Relaxed structures: Au2S

Biaxial strain was applied to Au2S in the (001) plane. Positive strain is tensile. The atoms and the rest of the lattice relaxed, so that the only stress is the imposed one.

Au2S (Pn-3m), relaxed in r2SCAN (VASP):
{"group": "Pn-3m", "origin": 2, "cell": {"a": 5.276}, "sites": [["Au", "4c", 0, 0, 0.5], ["S", "2a", 0.25, 0.25, 0.25]]}

Au2S (Pn-3m), relaxed in PW91 (GPAW):
{"group": "Pn-3m", "origin": 2, "cell": {"a": 5.359}, "sites": [["Au", "4c", 0, 0, 0.5], ["S", "2a", 0.25, 0.25, 0.25]]}

Au2S (Pn-3m), relaxed in PBEsol+D3 (SIESTA):
{"group": "Pn-3m", "origin": 2, "cell": {"a": 5.202}, "sites": [["Au", "4c", 0, 0, 0.5], ["S", "2a", 0.25, 0.25, 0.25]]}

Au2S (Pn-3m), -1% biaxial strain in the (001) plane, relaxed in r2SCAN (VASP):
{"group": "P4_2/nnm", "origin": 2, "cell": {"a": 5.223, "c": 5.374}, "sites": [["Au", "4f", 0, 0, 0], ["S", "2b", 0.25, 0.75, 0.75]]}

Au2S (Pn-3m), -1% biaxial strain in the (001) plane, relaxed in PBEsol (VASP):
{"group": "P4_2/nnm", "origin": 2, "cell": {"a": 5.183, "c": 5.334}, "sites": [["Au", "4f", 0, 0, 0], ["S", "2b", 0.25, 0.75, 0.75]]}

Au2S (Pn-3m), -1% biaxial strain in the (001) plane, relaxed in PW91 (GPAW):
{"group": "P4_2/nnm", "origin": 2, "cell": {"a": 5.305, "c": 5.454}, "sites": [["Au", "4f", 0, 0, 0], ["S", "2b", 0.25, 0.75, 0.75]]}

Au2S (Pn-3m), -1% biaxial strain in the (001) plane, relaxed in PBEsol+D3 (SIESTA):
{"group": "P4_2/nnm", "origin": 2, "cell": {"a": 5.15, "c": 5.304}, "sites": [["Au", "4f", 0, 0, 0], ["S", "2b", 0.25, 0.75, 0.75]]}

Au2S (Pn-3m), +1% biaxial strain in the (001) plane, relaxed in r2SCAN (VASP):
{"group": "P4_2/nnm", "origin": 2, "cell": {"a": 5.329, "c": 5.18}, "sites": [["Au", "4f", 0, 0, 0], ["S", "2b", 0.25, 0.75, 0.75]]}

Au2S (Pn-3m), +1% biaxial strain in the (001) plane, relaxed in PBEsol (VASP):
{"group": "P4_2/nnm", "origin": 2, "cell": {"a": 5.288, "c": 5.138}, "sites": [["Au", "4f", 0, 0, 0], ["S", "2b", 0.25, 0.75, 0.75]]}

Au2S (Pn-3m), +1% biaxial strain in the (001) plane, relaxed in PW91 (GPAW):
{"group": "P4_2/nnm", "origin": 2, "cell": {"a": 5.412, "c": 5.263}, "sites": [["Au", "4f", 0, 0, 0], ["S", "2b", 0.25, 0.75, 0.75]]}

Au2S (Pn-3m), +1% biaxial strain in the (001) plane, relaxed in PBEsol+D3 (SIESTA):
{"group": "P4_2/nnm", "origin": 2, "cell": {"a": 5.254, "c": 5.103}, "sites": [["Au", "4f", 0, 0, 0], ["S", "2b", 0.25, 0.75, 0.75]]}

Au2S (Pn-3m), +2% biaxial strain in the (001) plane, relaxed in r2SCAN (VASP):
{"group": "P4_2/nnm", "origin": 2, "cell": {"a": 5.381, "c": 5.082}, "sites": [["Au", "4f", 0, 0, 0], ["S", "2b", 0.25, 0.75, 0.75]]}

Au2S (Pn-3m), +2% biaxial strain in the (001) plane, relaxed in PBEsol (VASP):
{"group": "P4_2/nnm", "origin": 2, "cell": {"a": 5.341, "c": 5.04}, "sites": [["Au", "4f", 0, 0, 0], ["S", "2b", 0.25, 0.75, 0.75]]}

Au2S (Pn-3m), +2% biaxial strain in the (001) plane, relaxed in PW91 (GPAW):
{"group": "P4_2/nnm", "origin": 2, "cell": {"a": 5.466, "c": 5.168}, "sites": [["Au", "4f", 0, 0, 0], ["S", "2b", 0.25, 0.75, 0.75]]}

Au2S (Pn-3m), +2% biaxial strain in the (001) plane, relaxed in PBEsol+D3 (SIESTA):
{"group": "P4_2/nnm", "origin": 2, "cell": {"a": 5.306, "c": 4.996}, "sites": [["Au", "4f", 0, 0, 0], ["S", "2b", 0.25, 0.75, 0.75]]}

Au2S (Pn-3m), +2% biaxial strain in the (001) plane, other dimensions held, relaxed in r2SCAN (VASP):
{"group": "P4_2/nnm", "origin": 2, "cell": {"a": 5.381, "c": 5.276}, "sites": [["Au", "4f", 0, 0, 0], ["S", "2b", 0.25, 0.75, 0.75]]}

Au2S (Pn-3m), +2% biaxial strain in the (001) plane, other dimensions held, relaxed in PBEsol (VASP):
{"group": "P4_2/nnm", "origin": 2, "cell": {"a": 5.341, "c": 5.236}, "sites": [["Au", "4f", 0, 0, 0], ["S", "2b", 0.25, 0.75, 0.75]]}

Au2S (Pn-3m), +2% biaxial strain in the (001) plane, other dimensions held, relaxed in PW91 (GPAW):
{"group": "P4_2/nnm", "origin": 2, "cell": {"a": 5.466, "c": 5.359}, "sites": [["Au", "4f", 0, 0, 0], ["S", "2b", 0.25, 0.75, 0.75]]}

Au2S (Pn-3m), +2% biaxial strain in the (001) plane, other dimensions held, relaxed in PBEsol+D3 (SIESTA):
{"group": "P4_2/nnm", "origin": 2, "cell": {"a": 5.306, "c": 5.202}, "sites": [["Au", "4f", 0, 0, 0], ["S", "2b", 0.25, 0.75, 0.75]]}
